Relaxed structures: Cs2HfI6

One point defect at a time was put into Cs2HfI6: Hf vacancy; Cs vacancy. The perfect cell has 36 atoms. Its lattice was held, and the atoms relaxed.

Cs2HfI6 (Fm-3m), relaxed in PBE (GPAW):
{"group": "Fm-3m", "cell": {"a": 12.001}, "sites": [["Cs", "8c", 0.25, 0.25, 0.25], ["Hf", "4a", 0, 0, 0], ["I", "24e", 0, 0, 0.2389]]}

A neutral Hf vacancy in Cs2HfI6 (Fm-3m), 36-atom cell, relaxed in PBE (GPAW):
{"group": "C2", "cell": {"a": 16.972, "b": 16.972, "c": 12.001, "beta": 90.0}, "sites": [["Cs", "4c", 0.0023, 0.2249, 0.2689], ["Cs", "4c", 0.0068, 0.778, 0.7272], ["Cs", "4c", 0.2389, 0.5019, 0.717], ["Cs", "4c", 0.2433, 0.0015, 0.7222], ["Hf", "2a", 0, 0.5306, 0], ["Hf", "4c", 0.2415, 0.2517, 0.5019], ["I", "4c", 0.0052, 0.5355, 0.764], ["I", "4c", 0.0111, 0.0016, 0.7302], ["I", "4c", 0.1202, 0.3695, 0.4921], ["I", "4c", 0.1206, 0.4175, 0.0061], ["I", "4c", 0.1229, 0.6554, 0.0069], ["I", "4c", 0.1271, 0.8453, 0.0083], ["I", "4c", 0.1301, 0.1274, 0.494], ["I", "4c", 0.1324, 0.6392, 0.4901], ["I", "4c", 0.1412, 0.8724, 0.4906], ["I", "4c", 0.1473, 0.0093, 0.011], ["I", "4c", 0.2293, 0.2523, 0.7404], ["I", "4c", 0.2451, 0.2515, 0.2619]]}

A neutral Cs vacancy in Cs2HfI6 (Fm-3m), 36-atom cell, spin-polarized, relaxed in PBE (GPAW):
{"group": "P-43m", "cell": {"a": 12.001}, "sites": [["Cs", "1b", 0.5, 0.5, 0.5], ["Cs", "3c", 0, 0.5, 0.5], ["Cs", "3d", 0, 0, 0.5], ["Hf", "4e", 0.249, 0.249, 0.249], ["I", "12i", 0.0123, 0.2522, 0.2522], ["I", "12i", 0.2515, 0.2515, 0.4895]]}
